BaLa2PdO5 (P4/mbm)

The starting structure is a calculated one from the Open Quantum Materials Database.

How was it computed?
The geometry is from HSE06 (VASP, 520 eV cutoff) under symmetry constraints. Single-point runs followed with rSCAN (VASP). Values from r2SCAN (VASP) and the machine-learned potential SevenNet-0 follow a separate relaxation.

Computing times, on virtual CPUs of a shared Intel Xeon server
Method | k-points | One run
HSE06 (VASP) | 2×2×2 | 6.8 min on 16 CPUs
r2SCAN (VASP) | 3×3×4 | 8.8 min on 2 CPUs
rSCAN (VASP) | 3×3×4 | 19 min on 1 CPU
mTASK (VASP) | 3×3×4 | 17 min on 1 CPU
Hartree-Fock (VASP) | 2×2×2 | 7.5 min on 12 CPUs
SevenNet-0 | n/a | under 1 s on 1 CPU
One run is the wall time to compute the 18-atom cell from scratch, at fixed geometry with those k-points, plus any analysis of its bands, orbitals and charges, which differs between methods. Semilocal runs correct the energies, forces and stresses of HSE06 (VASP) for a coarse k-mesh, and a single run's time leaves them out.

Optical values are for the mean permittivity over polarisations, from direct transitions, broadened by 0.1 eV or more, and lack excitons, local fields and phonons. They have a k-mesh of their own, which can leave them a few per cent off. For HSE06 they come from its own bands, often on a coarser mesh. The onset of absorption is not the band gap. In tests on known crystals, it was typically 23% too low in PBEsol and 8% too low in r2SCAN, but 9% too high with the hybrid HSE06. They have a k-mesh of their own (6×6×8), which can leave them a few per cent off. In tests on transparent crystals, the index at 589 nm was typically 11% too high in PBEsol and 6% too high in r2SCAN, and 3 or 4% off with the hybrid HSE06. The HSE06 k-mesh is coarse, which can put its gap about 0.1 eV off.

Where are the atoms?
data_BaLa2PdO5
_symmetry_space_group_name_H-M 'P4/mbm'
_symmetry_Int_Tables_number 127
_cell_length_a 6.866
_cell_length_b 6.866
_cell_length_c 5.925
_cell_angle_alpha 90
_cell_angle_beta 90
_cell_angle_gamma 90
loop_
_atom_site_label
_atom_site_fract_x
_atom_site_fract_y
_atom_site_fract_z
O1 0 0 0.5
O2 0.1413 0.3587 0.2453
Pd1 0 0.5 0
Ba1 0 0 0
La1 0.3249 0.1751 0.5

What is known of its stability?
At 0 K, SevenNet-0 finds no imaginary vibration at the zone centre.

What does the calculation predict?
Property | Method and value
Band gap (eV) | HSE06 gives 4.33, r2SCAN gives 2.77, rSCAN gives 2.79
Formation energy (eV/atom) | HSE06 gives −2.810, r2SCAN gives −2.959, SevenNet-0 gives −2.678
Volume per atom (Å³) | HSE06 gives 15.52, r2SCAN gives 15.62, SevenNet-0 gives 15.96
Onset of strong absorption (10 per μm), in eV | HSE06 gives 4.56
Reflectance at 589 nm (%) | HSE06 gives 13.5, r2SCAN gives 17.4, rSCAN gives 17.5
Refractive index at 589 nm | HSE06 gives 2.16, r2SCAN gives 2.43, rSCAN gives 2.44

In HSE06 the gap is nearly direct; the valence edge is mainly O p and Pd d. Hartree-Fock in the program VASP disagrees on the onset of strong absorption (10 per μm), giving 13.53 eV.